Relaxed structures: Ta4V5WC5

The amount of Zr in Ta4V5WC5 was varied, by putting it in place of one Ta atom (site 2 of 4) in cells of 45 and 15 atoms. In each cell the atoms and the lattice relaxed.

Ta4V5WC5 (P3m1), relaxed in SOGGA11 (VASP):
{"group": "P3m1", "cell": {"a": 3.051, "c": 23.719}, "sites": [["C", "1a", 0, 0, 0.1917], ["C", "1a", 0, 0, 0.3932], ["C", "1a", 0, 0, 0.6071], ["C", "1a", 0, 0, 0.809], ["C", "1a", 0, 0, 0.9981], ["Ta", "1b", "1/3", "2/3", 0.4474], ["Ta", "1b", "1/3", "2/3", 0.6612], ["Ta", "1c", "2/3", "1/3", 0.3391], ["Ta", "1c", "2/3", "1/3", 0.5529], ["V", "1b", "1/3", "2/3", 0.2384], ["V", "1b", "1/3", "2/3", 0.8555], ["V", "1c", "2/3", "1/3", 0.1447], ["V", "1c", "2/3", "1/3", 0.7619], ["V", "1c", "2/3", "1/3", 0.9515], ["W", "1b", "1/3", "2/3", 0.0484]]}

Ta4V5WC5 (P3m1), relaxed in r2SCAN+SOC (our DFT code):
{"group": "P3m1", "cell": {"a": 3.008, "c": 23.386}, "sites": [["C", "1a", 0, 0, 0.1913], ["C", "1a", 0, 0, 0.3927], ["C", "1a", 0, 0, 0.6079], ["C", "1a", 0, 0, 0.8096], ["C", "1a", 0, 0, 0.9963], ["Ta", "1b", "1/3", "2/3", 0.4476], ["Ta", "1b", "1/3", "2/3", 0.6628], ["Ta", "1c", "2/3", "1/3", 0.3379], ["Ta", "1c", "2/3", "1/3", 0.5531], ["V", "1b", "1/3", "2/3", 0.238], ["V", "1b", "1/3", "2/3", 0.8563], ["V", "1c", "2/3", "1/3", 0.1444], ["V", "1c", "2/3", "1/3", 0.7627], ["V", "1c", "2/3", "1/3", 0.9508], ["W", "1b", "1/3", "2/3", 0.0487]]}

Zr substituting for Ta (site 2 of 4) in Ta4V5WC5 (P3m1), 8.33% Zr, relaxed in r2SCAN (our DFT code):
{"group": "P31m", "cell": {"a": 5.224, "c": 23.454}, "sites": [["C", "3c", 0, 0.3324, 0.3906], ["C", "3c", 0, 0.3333, 0.0037], ["C", "3c", 0, "1/3", 0.1896], ["C", "3c", 0, 0.3334, 0.8096], ["C", "3c", 0, 0.3382, 0.6093], ["Ta", "1a", 0, 0, 0.3361], ["Ta", "2b", "1/3", "2/3", 0.3359], ["Ta", "2b", "1/3", "2/3", 0.5537], ["Ta", "3c", 0, 0.6618, 0.4454], ["Ta", "3c", 0, 0.669, 0.6634], ["V", "1a", 0, 0, 0.1433], ["V", "1a", 0, 0, 0.7634], ["V", "2b", "1/3", "2/3", 0.1432], ["V", "2b", "1/3", "2/3", 0.7629], ["V", "3c", 0, 0.6664, 0.8563], ["V", "3c", 0, 0.6665, 0.2364], ["V", "3c", 0, 0.6666, 0.0491], ["W", "1a", 0, 0, 0.9517], ["W", "2b", "1/3", "2/3", 0.9517], ["Zr", "1a", 0, 0, 0.5503]]}

Zr substituting for Ta (site 2 of 4) in Ta4V5WC5 (P3m1), 8.33% Zr, relaxed in PBEsol (our DFT code):
{"group": "P31m", "cell": {"a": 5.196, "c": 23.336}, "sites": [["C", "3c", 0, 0.3323, 0.3905], ["C", "3c", 0, 0.3333, 0.0039], ["C", "3c", 0, 0.3333, 0.1896], ["C", "3c", 0, 0.3335, 0.8096], ["C", "3c", 0, 0.3377, 0.6092], ["Ta", "1a", 0, 0, 0.336], ["Ta", "2b", "1/3", "2/3", 0.3358], ["Ta", "2b", "1/3", "2/3", 0.5538], ["Ta", "3c", 0, 0.6618, 0.4452], ["Ta", "3c", 0, 0.669, 0.6635], ["V", "1a", 0, 0, 0.1435], ["V", "1a", 0, 0, 0.7637], ["V", "2b", "1/3", "2/3", 0.1435], ["V", "2b", "1/3", "2/3", 0.7633], ["V", "3c", 0, 0.6664, 0.236], ["V", "3c", 0, 0.6665, 0.8559], ["V", "3c", 0, 0.6666, 0.0491], ["W", "1a", 0, 0, 0.952], ["W", "2b", "1/3", "2/3", 0.952], ["Zr", "1a", 0, 0, 0.5505]]}

Zr substituting for Ta (site 2 of 4) in Ta4V5WC5 (P3m1), 8.33% Zr, relaxed in SOGGA11 (VASP):
{"group": "P31m", "cell": {"a": 5.295, "c": 23.776}, "sites": [["C", "3c", 0, 0.6622, 0.3916], ["C", "3c", 0, 0.6666, 0.191], ["C", "3c", 0, 0.6667, 0.8095], ["C", "3c", 0, 0.6667, 0.9981], ["C", "3c", 0, 0.6674, 0.6083], ["Ta", "1a", 0, 0, 0.6621], ["Ta", "2b", "1/3", "2/3", 0.4463], ["Ta", "2b", "1/3", "2/3", 0.6623], ["Ta", "3c", 0, 0.3309, 0.3381], ["Ta", "3c", 0, 0.3374, 0.5543], ["V", "1a", 0, 0, 0.2372], ["V", "1a", 0, 0, 0.8558], ["V", "2b", "1/3", "2/3", 0.2376], ["V", "2b", "1/3", "2/3", 0.8559], ["V", "3c", 0, 0.3334, 0.9516], ["V", "3c", 0, 0.3335, 0.7626], ["V", "3c", 0, 0.3336, 0.1442], ["W", "1a", 0, 0, 0.0481], ["W", "2b", "1/3", "2/3", 0.0481], ["Zr", "1a", 0, 0, 0.4488]]}

Zr substituting for Ta (site 2 of 4) in Ta4V5WC5 (P3m1), 8.33% Zr, relaxed in r2SCAN+SOC (our DFT code):
{"group": "P31m", "cell": {"a": 5.222, "c": 23.448}, "sites": [["C", "3c", 0, 0.6619, 0.3908], ["C", "3c", 0, 0.6666, 0.1905], ["C", "3c", 0, 0.6667, 0.8103], ["C", "3c", 0, "2/3", 0.9963], ["C", "3c", 0, 0.6676, 0.6093], ["Ta", "1a", 0, 0, 0.6638], ["Ta", "2b", "1/3", "2/3", 0.4463], ["Ta", "2b", "1/3", "2/3", 0.664], ["Ta", "3c", 0, 0.3311, 0.3367], ["Ta", "3c", 0, 0.3382, 0.5546], ["V", "1a", 0, 0, 0.2366], ["V", "1a", 0, 0, 0.8567], ["V", "2b", "1/3", "2/3", 0.2371], ["V", "2b", "1/3", "2/3", 0.8567], ["V", "3c", 0, 0.3334, 0.9509], ["V", "3c", 0, 0.3334, 0.7635], ["V", "3c", 0, 0.3336, 0.1438], ["W", "1a", 0, 0, 0.0484], ["W", "2b", "1/3", "2/3", 0.0484], ["Zr", "1a", 0, 0, 0.4497]]}

Zr substituting for Ta (site 2 of 4) in Ta4V5WC5 (P3m1), 8.33% Zr, relaxed in HSE06 (our DFT code):
{"group": "P31m", "cell": {"a": 5.2, "c": 23.318}, "sites": [["C", "3c", 0, 0.3326, 0.39], ["C", "3c", 0, 0.3333, 0.189], ["C", "3c", 0, 0.3333, 0.0043], ["C", "3c", 0, 0.3334, 0.8101], ["C", "3c", 0, 0.3377, 0.6096], ["Ta", "1a", 0, 0, 0.3354], ["Ta", "2b", "1/3", "2/3", 0.3352], ["Ta", "2b", "1/3", "2/3", 0.554], ["Ta", "3c", 0, 0.6625, 0.445], ["Ta", "3c", 0, 0.6688, 0.664], ["V", "1a", 0, 0, 0.1426], ["V", "1a", 0, 0, 0.7642], ["V", "2b", "1/3", "2/3", 0.1426], ["V", "2b", "1/3", "2/3", 0.7637], ["V", "3c", 0, 0.6664, 0.8568], ["V", "3c", 0, 0.6665, 0.2355], ["V", "3c", 0, 0.6666, 0.0492], ["W", "1a", 0, 0, 0.9518], ["W", "2b", "1/3", "2/3", 0.9518], ["Zr", "1a", 0, 0, 0.5509]]}

Zr substituting for Ta (site 2 of 4) in Ta4V5WC5 (P3m1), 25% Zr, relaxed in r2SCAN (our DFT code):
15
Lattice="3.0243 0 0 -1.5122 2.6191 0 0 0 23.6282" pbc="T T T"
W 0 1.746 1.126
V 1.512 0.873 3.361
C 0 0 4.454
V 0 1.746 5.542
Ta 1.512 0.873 7.886
C 0 0 9.122
Zr 0 1.746 10.562
Ta 1.512 0.873 13.194
C 0 0 14.479
Ta 0 1.746 15.755
V 1.512 0.873 18.087
C 0 0 19.182
V 0 1.746 20.268
V 1.512 0.873 22.473
C 0 0 23.537

Zr substituting for Ta (site 2 of 4) in Ta4V5WC5 (P3m1), 25% Zr, relaxed in PBEsol (our DFT code):
15
Lattice="3.0064 0 0 -1.5032 2.6037 0 0 0 23.511" pbc="T T T"
W 0 1.736 1.114
V 1.503 0.868 3.354
C 0 0 4.432
V 0 1.736 5.507
Ta 1.503 0.868 7.846
C 0 0 9.083
Zr 0 1.736 10.503
Ta 1.503 0.868 13.131
C 0 0 14.407
Ta 0 1.736 15.679
V 1.503 0.868 18.004
C 0 0 19.088
V 0 1.736 20.161
V 1.503 0.868 22.363
C 0 0 23.415

Zr substituting for Ta (site 2 of 4) in Ta4V5WC5 (P3m1), 25% Zr, relaxed in SOGGA11 (VASP):
15
Lattice="3.0636 0 0 -1.5318 2.6532 0 0 0 23.9566" pbc="T T T"
W 0 1.769 1.136
V 1.532 0.884 3.421
C 0 0 4.53
V 0 1.769 5.634
Ta 1.532 0.884 8.034
C 0 0 9.276
Zr 0 1.769 10.684
Ta 1.532 0.884 13.369
C 0 0 14.654
Ta 0 1.769 15.931
V 1.532 0.884 18.316
C 0 0 19.429
V 0 1.769 20.528
V 1.532 0.884 22.802
C 0 0 23.908

Zr substituting for Ta (site 2 of 4) in Ta4V5WC5 (P3m1), 25% Zr, relaxed in r2SCAN+SOC (our DFT code):
15
Lattice="3.0236 0 0 -1.5118 2.6185 0 0 0 23.6272" pbc="T T T"
W 0 1.746 1.126
V 1.512 0.873 3.362
C 0 0 4.455
V 0 1.746 5.542
Ta 1.512 0.873 7.885
C 0 0 9.12
Zr 0 1.746 10.561
Ta 1.512 0.873 13.195
C 0 0 14.479
Ta 0 1.746 15.753
V 1.512 0.873 18.085
C 0 0 19.18
V 0 1.746 20.266
V 1.512 0.873 22.472
C 0 0 23.535

Zr substituting for Ta (site 2 of 4) in Ta4V5WC5 (P3m1), 25% Zr, relaxed in HSE06 (our DFT code):
15
Lattice="3.0096 0 0 -1.5048 2.6064 0 0 0 23.4865" pbc="T T T"
W 0 1.738 1.115
V 1.505 0.869 3.33
C 0 0 4.417
V 0 1.738 5.495
Ta 1.505 0.869 7.826
C 0 0 9.066
Zr 0 1.738 10.49
Ta 1.505 0.869 13.121
C 0 0 14.404
Ta 0 1.738 15.677
V 1.505 0.869 17.997
C 0 0 19.081
V 0 1.738 20.162
V 1.505 0.869 22.332
C 0 0 23.379
